Relaxed structures: HgZn2SeTe2

One point defect at a time was put into HgZn2SeTe2: Zn vacancy (site 1 of 4); Te vacancy (site 2 of 4); H interstitial. The perfect cell has 24 atoms. Its lattice was held, and the atoms relaxed.

HgZn2SeTe2 (Pm), relaxed in r2SCAN (our DFT code):
{"group": "Pm", "cell": {"a": 7.511, "b": 4.33, "c": 10.595, "beta": 90.23}, "sites": [["Hg", "1a", 0.6706, 0, 0.1663], ["Hg", "1b", 0.8364, 0.5, 0.8363], ["Se", "1b", 0.1664, 0.5, 0.4113], ["Se", "1b", 0.8525, 0.5, 0.0889], ["Te", "1a", 0.0196, 0, 0.7336], ["Te", "1a", 0.315, 0, 0.0853], ["Te", "1a", 0.6663, 0, 0.431], ["Te", "1b", 0.4849, 0.5, 0.7501], ["Zn", "1a", 0.0177, 0, 0.4855], ["Zn", "1a", 0.3321, 0, 0.838], ["Zn", "1b", 0.157, 0.5, 0.1759], ["Zn", "1b", 0.4815, 0.5, 0.4976]]}

HgZn2SeTe2 (Pm), relaxed in PBEsol (our DFT code):
{"group": "Pm", "cell": {"a": 7.447, "b": 4.3, "c": 10.508, "beta": 90.21}, "sites": [["Hg", "1a", 0.6718, 0, 0.167], ["Hg", "1b", 0.8366, 0.5, 0.836], ["Se", "1b", 0.1656, 0.5, 0.4113], ["Se", "1b", 0.8514, 0.5, 0.0883], ["Te", "1a", 0.0196, 0, 0.7337], ["Te", "1a", 0.3157, 0, 0.0857], ["Te", "1a", 0.6661, 0, 0.4316], ["Te", "1b", 0.4849, 0.5, 0.7499], ["Zn", "1a", 0.0176, 0, 0.4853], ["Zn", "1a", 0.3326, 0, 0.8384], ["Zn", "1b", 0.1572, 0.5, 0.1755], ["Zn", "1b", 0.4807, 0.5, 0.4974]]}

HgZn2SeTe2 (Pm), relaxed in GAM (VASP):
{"group": "Pm", "cell": {"a": 7.766, "b": 4.482, "c": 10.944, "beta": 90.27}, "sites": [["Hg", "1a", 0.8359, 0, 0.8354], ["Hg", "1b", 0.6705, 0.5, 0.1673], ["Se", "1a", 0.1671, 0, 0.4106], ["Se", "1a", 0.853, 0, 0.089], ["Te", "1a", 0.4845, 0, 0.7506], ["Te", "1b", 0.0193, 0.5, 0.7347], ["Te", "1b", 0.3161, 0.5, 0.0844], ["Te", "1b", 0.6657, 0.5, 0.4307], ["Zn", "1a", 0.1572, 0, 0.1742], ["Zn", "1a", 0.4829, 0, 0.4983], ["Zn", "1b", 0.0168, 0.5, 0.4875], ["Zn", "1b", 0.3312, 0.5, 0.8372]]}

A neutral Zn vacancy (site 1 of 4) in HgZn2SeTe2 (Pm), 24-atom cell, relaxed in r2SCAN (our DFT code):
23
Lattice="0 -8.6601 0 7.5107 -4.3301 -0.0151 -0.0214 4.3301 10.5945" pbc="T T T"
Zn 5.05 -8.66 1.692
Hg 1.168 -6.636 1.697
Hg 1.168 -2.024 1.697
Zn 5.095 -4.33 1.752
Te 3.867 -6.502 2.664
Te 3.867 -2.158 2.664
Te 7.416 -8.66 2.81
Te 7.374 -4.33 3.086
Zn 3.947 -6.586 5.412
Zn 3.947 -2.074 5.412
Zn 7.24 -8.66 5.531
Te 2.405 0 5.932
Te 2.504 -4.33 5.952
Se 6.26 -6.53 6.207
Se 6.26 -2.13 6.207
Zn 6.3 -6.531 8.638
Zn 6.3 -2.129 8.638
Hg 2.477 -4.33 8.735
Hg 2.446 0 8.698
Se 1.086 -2.178 9.638
Se 1.086 2.178 9.638
Te 5.142 -4.33 9.657
Te 5.099 0 9.722

A neutral Zn vacancy (site 1 of 4) in HgZn2SeTe2 (Pm), 24-atom cell, relaxed in PBEsol (our DFT code):
23
Lattice="0 -8.5993 0 7.4474 -4.2997 -0.0137 -0.0195 4.2997 10.5084" pbc="T T T"
Zn 5.006 -8.599 1.673
Hg 1.155 -6.598 1.701
Zn 5.072 -4.3 1.74
Hg 1.155 -2.001 1.701
Te 3.836 -6.455 2.647
Te 3.836 -2.144 2.647
Te 7.359 -8.599 2.786
Te 7.316 -4.3 3.12
Zn 3.913 -6.55 5.369
Zn 3.913 -2.049 5.369
Zn 7.182 -8.599 5.483
Te 2.483 -4.3 5.889
Te 2.357 0 5.876
Se 6.226 -6.461 6.133
Se 6.226 -2.138 6.133
Zn 6.248 -6.486 8.56
Zn 6.248 -2.114 8.56
Hg 2.414 0 8.636
Hg 2.445 -4.3 8.657
Te 5.096 -4.3 9.568
Se 1.082 -2.166 9.57
Te 5.056 0 9.635
Se 1.082 2.166 9.57

A neutral Zn vacancy (site 1 of 4) in HgZn2SeTe2 (Pm), 24-atom cell, relaxed in GAM (VASP):
23
Lattice="0 -8.9632 0 7.7664 -4.4816 -0.0181 -0.0257 4.4816 10.9438" pbc="T T T"
Zn 5.234 -8.963 1.739
Hg 1.242 -6.844 1.766
Zn 5.27 -4.482 1.791
Hg 1.242 -2.119 1.766
Te 4.024 -6.729 2.744
Te 4.024 -2.234 2.744
Te 7.659 -8.963 2.901
Te 7.642 -4.482 3.128
Zn 4.08 -6.812 5.608
Zn 4.08 -2.151 5.608
Zn 7.421 -8.963 5.712
Te 2.518 0 6.126
Te 2.594 -4.482 6.152
Se 6.457 -6.777 6.43
Se 6.457 -2.186 6.43
Zn 6.507 -6.766 8.933
Zn 6.507 -2.197 8.933
Hg 2.568 -4.482 9.001
Hg 2.48 0 8.977
Te 5.31 -4.482 9.974
Se 1.109 -2.261 9.951
Te 5.247 0 10.035
Se 1.109 2.261 9.951

A neutral Te vacancy (site 2 of 4) in HgZn2SeTe2 (Pm), 24-atom cell, relaxed in r2SCAN (our DFT code):
23
Lattice="0 -8.6601 0 7.5107 -4.3301 -0.0151 -0.0214 4.3301 10.5945" pbc="T T T"
Hg 0.952 -6.456 1.489
Hg 0.952 -2.204 1.489
Zn 4.91 -8.66 1.623
Zn 4.834 -4.33 2.207
Te 3.625 -6.558 2.589
Te 3.625 -2.102 2.589
Te 7.214 -8.66 2.775
Te 7.322 -4.33 2.799
Zn 3.687 -6.604 5.304
Zn 3.687 -2.056 5.304
Zn 7.309 -8.66 5.425
Zn -0.008 0 5.479
Te 2.415 -4.33 5.959
Se 6.156 -6.491 6.142
Se 6.156 -2.169 6.142
Te 2.484 0 6.388
Zn 6.403 -6.136 8.546
Zn 6.403 -2.524 8.546
Hg 1.863 -4.33 8.729
Se 1.081 -1.963 9.488
Se 1.081 1.963 9.488
Te 4.809 -4.33 9.585
Hg 5.28 0 9.773

A neutral Te vacancy (site 2 of 4) in HgZn2SeTe2 (Pm), 24-atom cell, relaxed in PBEsol (our DFT code):
23
Lattice="0 -8.5993 0 7.4474 -4.2997 -0.0137 -0.0195 4.2997 10.5084" pbc="T T T"
Hg 0.954 -6.41 1.473
Hg 0.954 -2.189 1.473
Zn 4.846 -8.599 1.603
Zn 4.802 -4.3 2.131
Te 3.585 -6.509 2.566
Te 3.585 -2.09 2.566
Te 7.141 -8.599 2.736
Te 7.269 -4.3 2.779
Zn 3.623 -6.565 5.259
Zn 3.623 -2.034 5.259
Zn 7.212 -8.599 5.37
Zn 7.393 -4.3 5.436
Te 2.365 -4.3 5.889
Se 6.066 -6.449 6.08
Se 6.066 -2.15 6.08
Te 2.419 0 6.365
Zn 6.317 -6.128 8.483
Zn 6.317 -2.472 8.483
Hg 1.897 -4.3 8.648
Se 1.07 -1.944 9.394
Se 1.07 1.944 9.394
Te 4.747 -4.3 9.5
Hg 5.611 0 9.853

A neutral Te vacancy (site 2 of 4) in HgZn2SeTe2 (Pm), 24-atom cell, relaxed in GAM (VASP):
23
Lattice="0 -8.9632 0 7.7664 -4.4816 -0.0181 -0.0257 4.4816 10.9438" pbc="T T T"
Hg 1.015 -6.681 1.565
Hg 1.015 -2.283 1.565
Zn 5.138 -8.963 1.691
Zn 4.991 -4.482 2.355
Te 3.786 -6.791 2.691
Te 3.786 -2.172 2.691
Te 7.502 -8.963 2.866
Te 7.563 -4.482 2.86
Zn 3.797 -6.848 5.486
Zn 3.797 -2.115 5.486
Zn 7.591 -8.963 5.61
Zn 0.031 0 5.599
Te 2.512 -4.482 6.18
Se 6.397 -6.721 6.363
Se 6.397 -2.242 6.363
Te 2.572 0 6.582
Zn 6.678 -6.326 8.816
Zn 6.678 -2.638 8.816
Hg 1.989 -4.482 9.024
Se 1.125 -2.07 9.826
Se 1.125 2.07 9.826
Te 5.057 -4.482 9.914
Hg 4.796 0 9.865

A neutral H interstitial in HgZn2SeTe2 (Pm), 24-atom cell, relaxed in r2SCAN (our DFT code):
25
Lattice="0 -8.6601 0 7.5107 -4.3301 -0.0151 -0.0214 4.3301 10.5945" pbc="T T T"
H 0.944 -2.461 0.219
Zn 4.925 -4.643 1.63
Zn 5.244 -8.708 1.874
Hg 1.115 -6.087 1.947
Hg 1.822 -1.133 2.15
Te 3.77 -6.659 2.724
Te 4.244 -2.329 2.735
Te 7.109 -4.003 2.872
Te 0.026 -3.785 2.898
Zn 7.371 -8.674 5.442
Zn 3.854 -6.521 5.406
Zn 3.889 -2.274 5.367
Zn 7.276 -4.362 5.481
Te 2.444 -0.092 5.953
Te 2.481 -4.384 6.173
Se 6.211 -6.522 6.284
Se 6.233 -2.171 6.258
Zn 6.253 -6.544 8.746
Zn 6.209 -2.243 8.701
Hg 2.43 -0.426 8.718
Hg 2.487 -4.294 9.04
Se 1.087 1.984 9.348
Te 5.054 -0.09 9.652
Te 5.153 -4.396 9.813
Se 0.954 -2.28 9.837

A neutral H interstitial in HgZn2SeTe2 (Pm), 24-atom cell, relaxed in PBEsol (our DFT code):
25
Lattice="0 -8.5993 0 7.4474 -4.2997 -0.0137 -0.0195 4.2997 10.5084" pbc="T T T"
H 1.032 -2.281 0.305
Zn 4.849 -4.653 1.612
Zn 5.178 -8.663 1.831
Hg 1.067 -6.103 1.904
Hg 1.776 -1.23 2.252
Te 3.7 -6.659 2.697
Te 4.242 -2.337 2.725
Te 0.021 -3.783 2.841
Te 7.027 -4.003 2.855
Zn 3.88 -2.245 5.34
Zn 7.298 -8.614 5.379
Zn 3.823 -6.491 5.355
Zn 7.214 -4.333 5.452
Te 2.422 -0.093 5.906
Te 2.461 -4.35 6.066
Se 6.162 -6.486 6.221
Se 6.204 -2.153 6.218
Zn 6.207 -6.49 8.673
Zn 6.174 -2.213 8.655
Hg 2.394 -0.349 8.668
Hg 2.466 -4.249 8.871
Se 1.103 2.019 9.305
Te 5.012 -0.075 9.573
Te 5.096 -4.355 9.712
Se 0.97 -2.257 9.737

A neutral H interstitial in HgZn2SeTe2 (Pm), 24-atom cell, relaxed in GAM (VASP):
25
Lattice="0 -8.9632 0 7.7664 -4.4816 -0.0181 -0.0257 4.4816 10.9438" pbc="T T T"
H 1.015 -2.408 0.186
Zn 5.098 -4.814 1.705
Zn 5.379 -9.042 1.915
Hg 1.186 -6.392 1.992
Hg 1.783 -1.348 2.384
Te 3.919 -6.897 2.801
Te 4.385 -2.422 2.837
Te 7.745 -8.548 2.952
Te 7.327 -4.162 2.993
Zn 4.037 -2.33 5.546
Zn 7.605 -8.985 5.593
Zn 3.973 -6.761 5.582
Zn 7.516 -4.503 5.671
Te 2.533 -0.088 6.186
Te 2.57 -4.528 6.304
Se 6.412 -6.753 6.492
Se 6.435 -2.25 6.504
Zn 6.493 -6.757 9.032
Zn 6.408 -2.309 9.017
Hg 2.545 -0.341 9.039
Hg 2.604 -4.375 9.198
Se 1.113 2.13 9.651
Te 5.247 -0.081 10.007
Te 5.31 -4.549 10.117
Se 1.026 -2.324 10.106
